Relaxed structures: SnPt2S2Se4

A uniaxial stress strained SnPt2S2Se4 along [0001]. Positive strain is tensile. Indices refer to the conventional cell of the ordered crystal (P3m1). The atoms and the rest of the lattice relaxed, so that the only stress is the imposed one.

SnPt2S2Se4 (P3m1), relaxed in rev-vdW-DF2 (Quantum ESPRESSO):
{"group": "P3m1", "cell": {"a": 3.743, "c": 16.035}, "sites": [["Pt", "1a", 0, 0, 0.3487], ["Pt", "1a", 0, 0, 0.6467], ["S", "1b", "1/3", "2/3", 0.1029], ["S", "1b", "1/3", "2/3", 0.4209], ["Se", "1b", "1/3", "2/3", 0.729], ["Se", "1c", "2/3", "1/3", 0.2679], ["Se", "1c", "2/3", "1/3", 0.566], ["Se", "1c", "2/3", "1/3", 0.908], ["Sn", "1a", 0, 0, 0.0099]]}

SnPt2S2Se4 (P3m1), relaxed in HSE06+D3(BJ) (VASP):
{"group": "P3m1", "cell": {"a": 3.67, "c": 15.54}, "sites": [["Pt", "1a", 0, 0, 0.3502], ["Pt", "1a", 0, 0, 0.6472], ["S", "1b", "1/3", "2/3", 0.1013], ["S", "1b", "1/3", "2/3", 0.4238], ["Se", "1b", "1/3", "2/3", 0.7308], ["Se", "1c", "2/3", "1/3", 0.268], ["Se", "1c", "2/3", "1/3", 0.5648], ["Se", "1c", "2/3", "1/3", 0.9057], ["Sn", "1a", 0, 0, 0.0082]]}

SnPt2S2Se4 (P3m1), -0.75% uniaxial strain along [0001], relaxed in r2SCAN+D3(BJ) (VASP):
{"group": "P3m1", "cell": {"a": 3.703, "c": 16.444}, "sites": [["Pt", "1a", 0, 0, 0.3488], ["Pt", "1a", 0, 0, 0.6483], ["S", "1b", "1/3", "2/3", 0.0971], ["S", "1b", "1/3", "2/3", 0.4195], ["Se", "1b", "1/3", "2/3", 0.7284], ["Se", "1c", "2/3", "1/3", 0.2701], ["Se", "1c", "2/3", "1/3", 0.5693], ["Se", "1c", "2/3", "1/3", 0.9104], ["Sn", "1a", 0, 0, 0.0081]]}

SnPt2S2Se4 (P3m1), -0.75% uniaxial strain along [0001], relaxed in rev-vdW-DF2 (Quantum ESPRESSO):
{"group": "P3m1", "cell": {"a": 3.747, "c": 15.916}, "sites": [["Pt", "1a", 0, 0, 0.3484], ["Pt", "1a", 0, 0, 0.6471], ["S", "1b", "1/3", "2/3", 0.1035], ["S", "1b", "1/3", "2/3", 0.421], ["Se", "1b", "1/3", "2/3", 0.7297], ["Se", "1c", "2/3", "1/3", 0.2672], ["Se", "1c", "2/3", "1/3", 0.5659], ["Se", "1c", "2/3", "1/3", 0.9074], ["Sn", "1a", 0, 0, 0.0099]]}

SnPt2S2Se4 (P3m1), -0.75% uniaxial strain along [0001], relaxed in HSE06+D3(BJ) (VASP):
{"group": "P3m1", "cell": {"a": 3.673, "c": 15.423}, "sites": [["Pt", "1a", 0, 0, 0.3499], ["Pt", "1a", 0, 0, 0.6477], ["S", "1b", "1/3", "2/3", 0.1018], ["S", "1b", "1/3", "2/3", 0.4239], ["Se", "1b", "1/3", "2/3", 0.7316], ["Se", "1c", "2/3", "1/3", 0.2673], ["Se", "1c", "2/3", "1/3", 0.5648], ["Se", "1c", "2/3", "1/3", 0.905], ["Sn", "1a", 0, 0, 0.0081]]}

SnPt2S2Se4 (P3m1), +0.75% uniaxial strain along [0001], relaxed in r2SCAN+D3(BJ) (VASP):
{"group": "P3m1", "cell": {"a": 3.697, "c": 16.693}, "sites": [["Pt", "1a", 0, 0, 0.3488], ["Pt", "1a", 0, 0, 0.6483], ["S", "1b", "1/3", "2/3", 0.0958], ["S", "1b", "1/3", "2/3", 0.4187], ["Se", "1b", "1/3", "2/3", 0.7276], ["Se", "1c", "2/3", "1/3", 0.271], ["Se", "1c", "2/3", "1/3", 0.5702], ["Se", "1c", "2/3", "1/3", 0.9115], ["Sn", "1a", 0, 0, 0.008]]}

SnPt2S2Se4 (P3m1), +0.75% uniaxial strain along [0001], relaxed in rev-vdW-DF2 (Quantum ESPRESSO):
{"group": "P3m1", "cell": {"a": 3.739, "c": 16.157}, "sites": [["Pt", "1a", 0, 0, 0.349], ["Pt", "1a", 0, 0, 0.6463], ["S", "1b", "1/3", "2/3", 0.1024], ["S", "1b", "1/3", "2/3", 0.4208], ["Se", "1b", "1/3", "2/3", 0.7282], ["Se", "1c", "2/3", "1/3", 0.2686], ["Se", "1c", "2/3", "1/3", 0.566], ["Se", "1c", "2/3", "1/3", 0.9087], ["Sn", "1a", 0, 0, 0.01]]}

SnPt2S2Se4 (P3m1), +0.75% uniaxial strain along [0001], relaxed in HSE06+D3(BJ) (VASP):
{"group": "P3m1", "cell": {"a": 3.666, "c": 15.656}, "sites": [["Pt", "1a", 0, 0, 0.3504], ["Pt", "1a", 0, 0, 0.6471], ["S", "1b", "1/3", "2/3", 0.1006], ["S", "1b", "1/3", "2/3", 0.4237], ["Se", "1b", "1/3", "2/3", 0.7303], ["Se", "1c", "2/3", "1/3", 0.2686], ["Se", "1c", "2/3", "1/3", 0.5651], ["Se", "1c", "2/3", "1/3", 0.9061], ["Sn", "1a", 0, 0, 0.008]]}

SnPt2S2Se4 (P3m1), +1.5% uniaxial strain along [0001], relaxed in r2SCAN+D3(BJ) (VASP):
{"group": "P3m1", "cell": {"a": 3.694, "c": 16.817}, "sites": [["Pt", "1a", 0, 0, 0.3486], ["Pt", "1a", 0, 0, 0.6487], ["S", "1b", "1/3", "2/3", 0.0951], ["S", "1b", "1/3", "2/3", 0.4181], ["Se", "1b", "1/3", "2/3", 0.7275], ["Se", "1c", "2/3", "1/3", 0.2712], ["Se", "1c", "2/3", "1/3", 0.571], ["Se", "1c", "2/3", "1/3", 0.912], ["Sn", "1a", 0, 0, 0.0078]]}

SnPt2S2Se4 (P3m1), +1.5% uniaxial strain along [0001], relaxed in rev-vdW-DF2 (Quantum ESPRESSO):
{"group": "P3m1", "cell": {"a": 3.736, "c": 16.277}, "sites": [["Pt", "1a", 0, 0, 0.3491], ["Pt", "1a", 0, 0, 0.6463], ["S", "1b", "1/3", "2/3", 0.1016], ["S", "1b", "1/3", "2/3", 0.4206], ["Se", "1b", "1/3", "2/3", 0.7277], ["Se", "1c", "2/3", "1/3", 0.2692], ["Se", "1c", "2/3", "1/3", 0.5664], ["Se", "1c", "2/3", "1/3", 0.9093], ["Sn", "1a", 0, 0, 0.0098]]}

SnPt2S2Se4 (P3m1), +1.5% uniaxial strain along [0001], relaxed in HSE06+D3(BJ) (VASP):
{"group": "P3m1", "cell": {"a": 3.662, "c": 15.772}, "sites": [["Pt", "1a", 0, 0, 0.3507], ["Pt", "1a", 0, 0, 0.647], ["S", "1b", "1/3", "2/3", 0.0999], ["S", "1b", "1/3", "2/3", 0.4235], ["Se", "1b", "1/3", "2/3", 0.7299], ["Se", "1c", "2/3", "1/3", 0.2692], ["Se", "1c", "2/3", "1/3", 0.5654], ["Se", "1c", "2/3", "1/3", 0.9066], ["Sn", "1a", 0, 0, 0.0079]]}

SnPt2S2Se4 (P3m1), +1.5% uniaxial strain along [0001], other dimensions held, relaxed in r2SCAN+D3(BJ) (VASP):
{"group": "P3m1", "cell": {"a": 3.7, "c": 16.817}, "sites": [["Pt", "1a", 0, 0, 0.3488], ["Pt", "1a", 0, 0, 0.6484], ["S", "1b", "1/3", "2/3", 0.0951], ["S", "1b", "1/3", "2/3", 0.4182], ["Se", "1b", "1/3", "2/3", 0.727], ["Se", "1c", "2/3", "1/3", 0.2716], ["Se", "1c", "2/3", "1/3", 0.5708], ["Se", "1c", "2/3", "1/3", 0.9122], ["Sn", "1a", 0, 0, 0.0079]]}

SnPt2S2Se4 (P3m1), +1.5% uniaxial strain along [0001], other dimensions held, relaxed in rev-vdW-DF2 (Quantum ESPRESSO):
{"group": "P3m1", "cell": {"a": 3.743, "c": 16.277}, "sites": [["Pt", "1a", 0, 0, 0.3492], ["Pt", "1a", 0, 0, 0.6459], ["S", "1b", "1/3", "2/3", 0.1018], ["S", "1b", "1/3", "2/3", 0.4205], ["Se", "1b", "1/3", "2/3", 0.7271], ["Se", "1c", "2/3", "1/3", 0.2695], ["Se", "1c", "2/3", "1/3", 0.5662], ["Se", "1c", "2/3", "1/3", 0.9097], ["Sn", "1a", 0, 0, 0.0101]]}

SnPt2S2Se4 (P3m1), +1.5% uniaxial strain along [0001], other dimensions held, relaxed in HSE06+D3(BJ) (VASP):
{"group": "P3m1", "cell": {"a": 3.67, "c": 15.772}, "sites": [["Pt", "1a", 0, 0, 0.3507], ["Pt", "1a", 0, 0, 0.6469], ["S", "1b", "1/3", "2/3", 0.0998], ["S", "1b", "1/3", "2/3", 0.4235], ["Se", "1b", "1/3", "2/3", 0.7295], ["Se", "1c", "2/3", "1/3", 0.2695], ["Se", "1c", "2/3", "1/3", 0.5655], ["Se", "1c", "2/3", "1/3", 0.9067], ["Sn", "1a", 0, 0, 0.0079]]}
